Relaxed structures: CoAl3

The amount of Ni in CoAl3 was varied, by putting it in place of one Co atom in cells of 36 and 16 atoms. In each cell the atoms and the lattice relaxed.

CoAl3 (Pm-3m), relaxed in PBE (CP2K):
{"group": "Pm-3m", "cell": {"a": 3.79}, "sites": [["Al", "3c", 0, 0.5, 0.5], ["Co", "1a", 0, 0, 0]]}

Ni substituting for Co in CoAl3 (Pm-3m), 11.1% Ni, relaxed in PBEsol (VASP):
{"group": "R-3", "cell": {"a": 9.227, "c": 19.574}, "sites": [["Al", "9e", 0, 0.5, 0], ["Al", "18f", 0.0005, 0.1682, 0.8881], ["Al", "18f", 0.0008, 0.1668, 0.2224], ["Al", "18f", 0.0014, 0.8341, 0.4446], ["Al", "18f", 0.0018, 0.5008, 0.3332], ["Co", "6c", 0, 0, 0.3333], ["Co", "18f", 0.0007, 0.3313, 0.1104], ["Ni", "3a", 0, 0, 0]]}

Ni substituting for Co in CoAl3 (Pm-3m), 11.1% Ni, relaxed in PBE (CP2K):
{"group": "R-3", "cell": {"a": 9.296, "c": 19.718}, "sites": [["Al", "9e", 0, 0.5, 0], ["Al", "18f", 0.0005, 0.168, 0.8881], ["Al", "18f", 0.0008, 0.1668, 0.2224], ["Al", "18f", 0.0013, 0.8341, 0.4446], ["Al", "18f", 0.0015, 0.5006, 0.3332], ["Co", "6c", 0, 0, 0.3333], ["Co", "18f", 0.0008, 0.3313, 0.1104], ["Ni", "3a", 0, 0, 0]]}

Ni substituting for Co in CoAl3 (Pm-3m), 25% Ni, relaxed in PBEsol (VASP):
{"group": "Im-3m", "cell": {"a": 7.544}, "sites": [["Al", "24h", 0, 0.2508, 0.2508], ["Co", "6b", 0, 0, 0.5], ["Ni", "2a", 0, 0, 0]]}

Ni substituting for Co in CoAl3 (Pm-3m), 25% Ni, relaxed in r2SCAN (GPAW):
{"group": "Im-3m", "cell": {"a": 7.543}, "sites": [["Al", "24h", 0, 0.2509, 0.2509], ["Co", "6b", 0, 0, 0.5], ["Ni", "2a", 0, 0, 0]]}

Ni substituting for Co in CoAl3 (Pm-3m), 25% Ni, relaxed in PBE (CP2K):
{"group": "Im-3m", "cell": {"a": 7.602}, "sites": [["Al", "24h", 0, 0.2506, 0.2506], ["Co", "6b", 0, 0, 0.5], ["Ni", "2a", 0, 0, 0]]}
